Relaxed structures: TiN

In strained TiN, one N atom in 16 was replaced by B, O or Cl. All runs used one cell of 32 atoms, in which the atoms and the lattice normal to the strained plane relaxed.

TiN (I4/mmm), under -1% of biaxial strain in the (001) plane, relaxed in PBEsol (Quantum ESPRESSO):
{"group": "I4/mmm", "cell": {"a": 2.945, "c": 4.22}, "sites": [["N", "2b", 0, 0, 0.5], ["Ti", "2a", 0, 0, 0]]}

B substituting for N in TiN (I4/mmm), under -1% of biaxial strain in the (001) plane, 1 in 16, relaxed in PBEsol (Quantum ESPRESSO):
{"group": "I4/mmm", "cell": {"a": 8.329, "c": 8.478}, "sites": [["B", "2a", 0, 0, 0], ["N", "2b", 0, 0, 0.5], ["N", "4c", 0, 0.5, 0], ["N", "8h", 0.2491, 0.2491, 0.5], ["N", "16n", 0, 0.2509, 0.2509], ["Ti", "4d", 0, 0.5, 0.25], ["Ti", "4e", 0, 0, 0.2508], ["Ti", "8f", 0.25, 0.25, 0.25], ["Ti", "8i", 0, 0.2517, 0], ["Ti", "8j", 0, 0.2499, 0.5]]}

O substituting for N in TiN (I4/mmm), under -1% of biaxial strain in the (001) plane, 1 in 16, relaxed in PBEsol (Quantum ESPRESSO):
{"group": "I4/mmm", "cell": {"a": 8.329, "c": 8.461}, "sites": [["N", "2b", 0, 0, 0.5], ["N", "4c", 0, 0.5, 0], ["N", "8h", 0.2489, 0.2489, 0], ["N", "16n", 0, 0.2489, 0.2489], ["O", "2a", 0, 0, 0], ["Ti", "4d", 0, 0.5, 0.25], ["Ti", "4e", 0, 0, 0.2622], ["Ti", "8f", 0.25, 0.25, 0.25], ["Ti", "8i", 0, 0.2602, 0], ["Ti", "8j", 0, 0.2499, 0.5]]}

Cl substituting for N in TiN (I4/mmm), under -1% of biaxial strain in the (001) plane, 1 in 16, relaxed in PBEsol (Quantum ESPRESSO):
{"group": "I4/mmm", "cell": {"a": 8.329, "c": 8.598}, "sites": [["Cl", "2a", 0, 0, 0], ["N", "2b", 0, 0, 0.5], ["N", "4c", 0, 0.5, 0], ["N", "8h", 0.2487, 0.2487, 0], ["N", "16n", 0, 0.2487, 0.249], ["Ti", "4d", 0, 0.5, 0.25], ["Ti", "4e", 0, 0, 0.2777], ["Ti", "8f", 0.25, 0.25, 0.25], ["Ti", "8i", 0, 0.2756, 0], ["Ti", "8j", 0, 0.2497, 0.5]]}
